Relaxed structures: Hg3ZnSe4

One point defect at a time was put into Hg3ZnSe4: Se vacancy; Hg vacancy (site 2 of 2). The perfect cell has 32 atoms. Its lattice was held, and the atoms relaxed.

A neutral Se vacancy in Hg3ZnSe4 (I-42m), 32-atom cell, relaxed in r2SCAN:
31
Lattice="-6.0504 -6.0504 0 -6.0504 6.0504 0 0 -6.0504 -12.0775" pbc="T T T"
Zn -3.049 -3.001 -12.063
Zn -9.043 -3.058 -11.995
Se -7.506 -7.815 -10.643
Se -10.41 -4.566 -10.565
Se -4.286 -4.595 -10.643
Se -7.535 -1.691 -10.565
Hg -8.641 -6.034 -9.157
Hg -6.066 -3.46 -9.157
Hg -5.929 -9.364 -8.859
Hg -2.737 -6.171 -8.859
Se -4.696 -7.404 -7.49
Se -7.519 -4.582 -7.291
Se -1.607 -4.444 -7.276
Hg -4.166 -1.884 -7.221
Hg -9.277 -2.824 -5.898
Zn -6.04 -6.06 -5.83
Zn -6.411 0.36 -5.681
Se -4.484 -4.514 -4.802
Se -1.537 -1.567 -4.802
Se -7.413 -1.488 -4.514
Se -4.562 1.363 -4.514
Hg -9.144 0.075 -3.109
Hg -6.125 3.093 -3.109
Hg -5.853 -3.278 -2.99
Hg -2.773 -0.197 -2.99
Se -10.48 -1.621 -1.473
Se -7.631 -4.469 -1.386
Se -4.386 -1.664 -1.385
Se -7.648 1.597 -1.412
Hg -6.029 -0.022 -0.078
Hg -12.055 -0.046 -0.015

A neutral Se vacancy in Hg3ZnSe4 (I-42m), 32-atom cell, relaxed in PBEsol:
31
Lattice="-6.0047 -6.0047 0 -6.0047 6.0047 0 0 -6.0047 -11.9916" pbc="T T T"
Hg -5.972 -0.033 -11.984
Zn -8.962 -3.048 -11.889
Se -7.466 -7.738 -10.574
Se -4.271 -4.543 -10.574
Se -10.342 -4.538 -10.465
Se -7.471 -1.668 -10.465
Hg -8.675 -6.049 -9.025
Hg -5.961 -3.335 -9.025
Hg -5.921 -9.227 -8.833
Hg -2.783 -6.089 -8.833
Se -4.659 -7.35 -7.424
Se -7.444 -4.566 -7.247
Se -1.609 -4.396 -7.24
Hg -3.861 -2.143 -7.154
Hg -9.152 -2.857 -5.934
Zn -5.994 -6.015 -5.771
Zn -6.387 0.382 -5.618
Se -4.441 -4.45 -4.783
Se -1.555 -1.564 -4.783
Se -7.379 -1.479 -4.485
Se -4.526 1.374 -4.485
Hg -9.077 0.077 -3.088
Hg -6.082 3.073 -3.088
Hg -5.816 -3.199 -2.984
Hg -2.806 -0.188 -2.984
Se -10.419 -1.59 -1.473
Se -7.565 -4.444 -1.405
Se -4.357 -1.647 -1.354
Se -7.59 1.585 -1.412
Hg -5.996 -0.009 -0.051
Zn -9.023 -2.987 -0.021

A neutral Hg vacancy (site 2 of 2) in Hg3ZnSe4 (I-42m), 32-atom cell, relaxed in r2SCAN:
{"group": "I-4", "cell": {"a": 8.557, "c": 24.155}, "sites": [["Hg", "2a", 0, 0, 0], ["Hg", "2b", 0, 0, 0.5], ["Hg", "2c", 0, 0.5, 0.25], ["Hg", "4e", 0, 0, 0.262], ["Hg", "4f", 0, 0.5, 0.0011], ["Hg", "8g", 0.2369, 0.7463, 0.6324], ["Se", "8g", 0.0109, 0.7514, 0.432], ["Se", "8g", 0.014, 0.2447, 0.1853], ["Se", "8g", 0.0158, 0.7492, 0.9337], ["Se", "8g", 0.0212, 0.273, 0.6903], ["Zn", "8g", 0.2444, 0.2482, 0.6274]]}

A neutral Hg vacancy (site 2 of 2) in Hg3ZnSe4 (I-42m), 32-atom cell, relaxed in PBEsol:
{"group": "I-4", "cell": {"a": 8.492, "c": 23.983}, "sites": [["Hg", "2a", 0, 0, 0], ["Hg", "2b", 0, 0, 0.5], ["Hg", "2c", 0, 0.5, 0.25], ["Hg", "4e", 0, 0, 0.2611], ["Hg", "4f", 0, 0.5, 0.0011], ["Hg", "8g", 0.2365, 0.7471, 0.6317], ["Se", "8g", 0.0109, 0.7515, 0.4319], ["Se", "8g", 0.0132, 0.2446, 0.1855], ["Se", "8g", 0.0151, 0.7491, 0.9336], ["Se", "8g", 0.0196, 0.2748, 0.6913], ["Zn", "8g", 0.2432, 0.2485, 0.628]]}
